Relaxed structures: MnRuCoGa

One point defect at a time was put into MnRuCoGa: Co-on-Mn antisite; Ru-on-Co antisite. The perfect cell has 32 atoms. Its lattice was held, and the atoms relaxed.

MnRuCoGa (F-43m), spin-polarized, relaxed in PBEsol:
{"group": "F-43m", "cell": {"a": 5.792}, "sites": [["Co", "4d", 0.25, 0.25, 0.75], ["Ga", "4b", 0, 0, 0.5], ["Mn", "4a", 0, 0, 0], ["Ru", "4c", 0.25, 0.25, 0.25]]}

MnRuCoGa (F-43m), spin-polarized, relaxed in r2SCAN+rVV10:
{"group": "F-43m", "cell": {"a": 5.821}, "sites": [["Co", "4d", 0.25, 0.25, 0.75], ["Ga", "4b", 0, 0, 0.5], ["Mn", "4a", 0, 0, 0], ["Ru", "4c", 0.25, 0.25, 0.25]]}

A neutral Co-on-Mn antisite in MnRuCoGa (F-43m), 32-atom cell, spin-polarized, relaxed in r2SCAN:
{"group": "F-43m", "cell": {"a": 11.681}, "sites": [["Co", "4a", 0, 0, 0], ["Co", "16e", 0.123, 0.123, 0.123], ["Co", "16e", 0.125, 0.125, 0.625], ["Ga", "4c", 0.25, 0.25, 0.25], ["Ga", "4d", 0.25, 0.25, 0.75], ["Ga", "24f", 0, 0, 0.2517], ["Mn", "4b", 0, 0, 0.5], ["Mn", "24g", 0.0003, 0.25, 0.75], ["Ru", "16e", 0.1246, 0.1246, 0.8754], ["Ru", "16e", 0.1252, 0.1252, 0.3748]]}

A neutral Co-on-Mn antisite in MnRuCoGa (F-43m), 32-atom cell, spin-polarized, relaxed in PBEsol:
{"group": "F-43m", "cell": {"a": 11.584}, "sites": [["Co", "4a", 0, 0, 0], ["Co", "16e", 0.1248, 0.1248, 0.6248], ["Co", "16e", 0.1248, 0.1248, 0.1248], ["Ga", "4c", 0.25, 0.25, 0.25], ["Ga", "4d", 0.25, 0.25, 0.75], ["Ga", "24f", 0, 0, 0.2498], ["Mn", "4b", 0, 0, 0.5], ["Mn", "24g", 0.0002, 0.25, 0.75], ["Ru", "16e", 0.1247, 0.1247, 0.8753], ["Ru", "16e", 0.1248, 0.1248, 0.3752]]}

A neutral Co-on-Mn antisite in MnRuCoGa (F-43m), 32-atom cell, spin-polarized, relaxed in r2SCAN+rVV10:
{"group": "F-43m", "cell": {"a": 11.642}, "sites": [["Co", "4a", 0, 0, 0], ["Co", "16e", 0.1232, 0.1232, 0.1232], ["Co", "16e", 0.125, 0.125, 0.625], ["Ga", "4c", 0.25, 0.25, 0.25], ["Ga", "4d", 0.25, 0.25, 0.75], ["Ga", "24f", 0, 0, 0.2519], ["Mn", "4b", 0, 0, 0.5], ["Mn", "24g", 0.0006, 0.25, 0.75], ["Ru", "16e", 0.1244, 0.1244, 0.8756], ["Ru", "16e", 0.1255, 0.1255, 0.3745]]}

A neutral Ru-on-Co antisite in MnRuCoGa (F-43m), 32-atom cell, spin-polarized, relaxed in r2SCAN (doubtful):
{"group": "F-43m", "cell": {"a": 11.681}, "sites": [["Co", "4c", 0.25, 0.25, 0.25], ["Co", "24f", 0, 0, 0.251], ["Ga", "16e", 0.1226, 0.1226, 0.8774], ["Ga", "16e", 0.1256, 0.1256, 0.3744], ["Mn", "16e", 0.123, 0.123, 0.623], ["Mn", "16e", 0.1256, 0.1256, 0.1256], ["Ru", "4a", 0, 0, 0], ["Ru", "4b", 0, 0, 0.5], ["Ru", "4d", 0.25, 0.25, 0.75], ["Ru", "24g", 0.0012, 0.25, 0.75]]}

A neutral Ru-on-Co antisite in MnRuCoGa (F-43m), 32-atom cell, spin-polarized, relaxed in PBEsol:
{"group": "F-43m", "cell": {"a": 11.584}, "sites": [["Co", "4c", 0.25, 0.25, 0.25], ["Co", "24f", 0, 0, 0.2509], ["Ga", "16e", 0.1229, 0.1229, 0.8771], ["Ga", "16e", 0.1256, 0.1256, 0.3744], ["Mn", "16e", 0.1232, 0.1232, 0.6232], ["Mn", "16e", 0.1253, 0.1253, 0.1253], ["Ru", "4a", 0, 0, 0], ["Ru", "4b", 0, 0, 0.5], ["Ru", "4d", 0.25, 0.25, 0.75], ["Ru", "24g", 0.0001, 0.25, 0.25]]}

A neutral Ru-on-Co antisite in MnRuCoGa (F-43m), 32-atom cell, spin-polarized, relaxed in r2SCAN+rVV10 (doubtful):
{"group": "F-43m", "cell": {"a": 11.642}, "sites": [["Co", "4c", 0.25, 0.25, 0.25], ["Co", "24f", 0, 0, 0.251], ["Ga", "16e", 0.1226, 0.1226, 0.8774], ["Ga", "16e", 0.1256, 0.1256, 0.3744], ["Mn", "16e", 0.123, 0.123, 0.623], ["Mn", "16e", 0.1255, 0.1255, 0.1255], ["Ru", "4a", 0, 0, 0], ["Ru", "4b", 0, 0, 0.5], ["Ru", "4d", 0.25, 0.25, 0.75], ["Ru", "24g", 0.001, 0.25, 0.75]]}
